Crystal record: Al6TeSe2S3 (Cm)

This crystal was derived from In2SeS (R3m; itself made from InSe by substitution) by replacing 33.3% of the Se by Te in an ordered pattern, then replacing In by Al.

Our DFT code relaxed the cell in PBE+D3(BJ), with our DFT code's soft PAW datasets, plane waves to 420 eV, Gaussian smearing of 0.02 eV. That geometry also served for the hybrid HSE06@PBE (GPAW). A copy was also relaxed with the machine-learned potential SevenNet-l3i5+D3(BJ).

Computing times, on virtual CPUs of a shared Intel Xeon (Granite Rapids) server
Method | k-points | One run
PBE+D3(BJ) (our DFT code) | 5×5×3 | 2 min on 1 CPU
HSE06@PBE (GPAW) | 3×3×2 | not given
SevenNet-l3i5+D3(BJ) | n/a | under 1 s on 1 CPU
One run is the wall time to compute the 12-atom cell from scratch, at fixed geometry with those k-points, plus any analysis of its bands, orbitals and charges, which differs between methods.

The HSE06@PBE k-mesh misses a band edge, which was reached by a step of 0.36 eV along the PBE+D3(BJ) bands. Spin-orbit coupling is left out of the properties listed below, though the crystal holds Te. The formation energy's elemental references include the S8 molecule.

Method | Band gap (eV) | Formation energy (eV/atom) | Volume per atom (Å³) | Harmonic-mean hole mass (m_e)
PBE+D3(BJ) | 1.24 | −0.699 | 23.93 | 0.50
HSE06@PBE | 1.93 | n/a | n/a | n/a
SevenNet-l3i5+D3(BJ) | n/a | −0.707 | 24.36 | n/a

In PBE+D3(BJ) the gap is indirect.

The crystal is monoclinic (Cm). Its primitive cell in extended XYZ format, in Å:
12
Lattice="-6.3976 0 -0.0053 3.1988 5.5394 0.0026 2.1046 0 -8.1006" pbc="T T T"
S -2.13 0 -0.929
S -2.123 3.689 -1.019
S 1.075 1.85 -1.017
Te -0.026 0 -4.154
Se -0.025 3.695 -4.296
Se -3.224 1.845 -4.299
Al -4.192 0 -5.533
Al 2.059 3.607 -5.525
Al -1.14 1.932 -5.527
Al -4.257 0 -8.097
Al 2.095 3.666 -8.087
Al -1.104 1.874 -8.089